Relaxed structures: Mn2Fe5Ni3

One point defect at a time was put into Mn2Fe5Ni3: Ni-on-Mn antisite; Ni vacancy (next to 8 Fe and 4 Ni). The perfect cell has 40 atoms. Its lattice was held, and the atoms relaxed.

Mn2Fe5Ni3 (P2/m), spin-polarized, relaxed in r2SCAN:
{"group": "P2/m", "cell": {"a": 4.469, "b": 2.589, "c": 10.498, "beta": 98.42}, "sites": [["Fe", "1d", 0.5, 0, 0], ["Fe", "2m", 0.0944, 0, 0.8118], ["Fe", "2m", 0.2956, 0, 0.3975], ["Mn", "2n", 0.2023, 0.5, 0.6045], ["Ni", "1b", 0, 0.5, 0], ["Ni", "2n", 0.4015, 0.5, 0.1993]]}

A neutral Ni-on-Mn antisite in Mn2Fe5Ni3 (P2/m), 40-atom cell, spin-polarized, relaxed in r2SCAN:
40
Lattice="-4.4694 5.1776 0.0229 -4.4694 -5.1776 0.0229 2.9862 0 10.3696" pbc="T T T"
Ni -4.475 -3.883 0.044
Ni -4.478 -1.283 0.032
Fe -6.709 0.009 0.039
Fe -6.709 2.58 0.039
Ni -4.478 3.872 0.032
Fe -5.176 -2.55 1.984
Fe -0.707 -0.039 1.961
Fe -5.219 0.06 2.012
Fe -5.219 2.528 2.012
Ni -2.994 -3.883 2.105
Ni -2.993 -1.268 2.083
Ni -2.94 1.294 2.05
Ni -2.993 3.857 2.083
Fe -3.709 -2.599 4.136
Mn -1.473 -1.346 4.132
Fe -3.709 0.006 4.118
Fe 0.76 0.01 4.113
Mn -1.468 1.294 4.105
Fe -3.709 2.583 4.118
Mn -5.943 -1.242 4.154
Ni -5.963 1.294 4.157
Mn -4.475 1.294 6.241
Fe -2.211 -2.612 6.297
Mn -4.44 -1.312 6.298
Mn 0.029 -1.277 6.275
Fe -6.68 0.023 6.32
Fe -2.217 -0.014 6.256
Mn -0.016 1.294 6.287
Fe -2.217 2.603 6.256
Ni -2.989 -3.883 8.347
Ni -2.975 -1.296 8.329
Ni -2.991 1.294 8.303
Ni -2.975 3.885 8.329
Fe -0.774 -2.595 8.432
Fe -0.786 -0.004 8.436
Fe -0.786 2.593 8.436
Fe -5.244 0.007 8.455
Fe -3.718 -2.576 10.394
Fe 0.751 -0.012 10.371
Ni -1.486 1.294 10.39

A neutral Ni-on-Mn antisite in Mn2Fe5Ni3 (P2/m), 40-atom cell, spin-polarized, relaxed in PBEsol (doubtful):
40
Lattice="-4.2864 4.9076 0.0389 -4.2864 -4.9076 0.0389 2.8251 0 10.0239" pbc="T T T"
Ni -4.284 -3.681 0.042
Ni -4.286 -1.226 0.041
Fe -2.143 -0.002 0.02
Ni -4.286 3.68 0.041
Fe -6.43 -2.452 0.058
Ni -2.864 -3.681 2.043
Ni -2.866 -1.229 2.041
Fe -0.72 0.007 2.036
Ni -2.872 1.227 2.038
Ni -2.866 3.683 2.041
Fe -5.006 -2.461 2.075
Fe -5.001 -0.006 2.07
Fe -5.001 2.459 2.07
Fe 0.679 0.001 4.04
Fe -3.608 -2.455 4.079
Mn -5.745 -1.228 4.099
Mn -1.459 -1.226 4.06
Fe -3.575 0.007 4.075
Ni -5.734 1.227 4.08
Mn -1.454 1.227 4.06
Fe -3.575 2.447 4.075
Fe -2.167 -2.45 6.033
Mn -0.002 -1.222 6.012
Fe -2.148 0.003 6.022
Mn -4.292 1.227 6.043
Mn -0.02 1.227 6.007
Fe -2.148 2.451 6.022
Mn -4.289 -1.232 6.051
Fe -6.453 -0.004 6.072
Fe -0.742 -2.451 8.029
Fe -0.742 0.001 8.023
Fe -0.742 2.453 8.023
Ni -2.88 -3.681 8.065
Ni -2.879 -1.228 8.061
Fe -5.029 -0.003 8.068
Ni -2.887 1.227 8.056
Ni -2.879 3.682 8.061
Fe -3.604 0.002 10.081
Ni -1.46 1.227 10.057
Fe -3.604 2.452 10.081

A neutral Ni vacancy (next to 8 Fe and 4 Ni) in Mn2Fe5Ni3 (P2/m), 40-atom cell, spin-polarized, relaxed in r2SCAN:
{"group": "C2/m", "cell": {"a": 8.939, "b": 10.355, "c": 10.791, "beta": 105.77}, "sites": [["Fe", "8j", 0.0491, 0.1283, 0.3965], ["Fe", "8j", 0.0517, 0.3784, 0.4007], ["Fe", "8j", 0.1288, 0.1269, 0.1791], ["Fe", "8j", 0.1364, 0.3776, 0.192], ["Fe", "8j", 0.2478, 0.1256, 0.9927], ["Mn", "4i", 0.1985, 0, 0.5997], ["Mn", "4i", 0.2082, 0.5, 0.6132], ["Mn", "8j", 0.2028, 0.2511, 0.606], ["Ni", "2b", 0, 0.5, 0], ["Ni", "4g", 0, 0.2566, 0], ["Ni", "4i", 0.1021, 0, 0.7977], ["Ni", "4i", 0.1181, 0.5, 0.8093], ["Ni", "8j", 0.1061, 0.2516, 0.8017]]}

A neutral Ni vacancy (next to 8 Fe and 4 Ni) in Mn2Fe5Ni3 (P2/m), 40-atom cell, spin-polarized, relaxed in PBEsol (doubtful):
{"group": "C2/m", "cell": {"a": 8.573, "b": 9.815, "c": 10.414, "beta": 105.22}, "sites": [["Fe", "8j", 0.0515, 0.1251, 0.403], ["Fe", "8j", 0.0518, 0.3753, 0.4029], ["Fe", "8j", 0.1471, 0.1239, 0.1996], ["Fe", "8j", 0.1501, 0.3752, 0.2019], ["Fe", "8j", 0.2448, 0.124, 0.9993], ["Mn", "4i", 0.198, 0, 0.597], ["Mn", "4i", 0.1982, 0.5, 0.5971], ["Mn", "8j", 0.1986, 0.2503, 0.5977], ["Ni", "2b", 0, 0.5, 0], ["Ni", "4g", 0, 0.2509, 0], ["Ni", "4i", 0.0996, 0, 0.7997], ["Ni", "4i", 0.1017, 0.5, 0.8004], ["Ni", "8j", 0.1003, 0.2501, 0.8003]]}
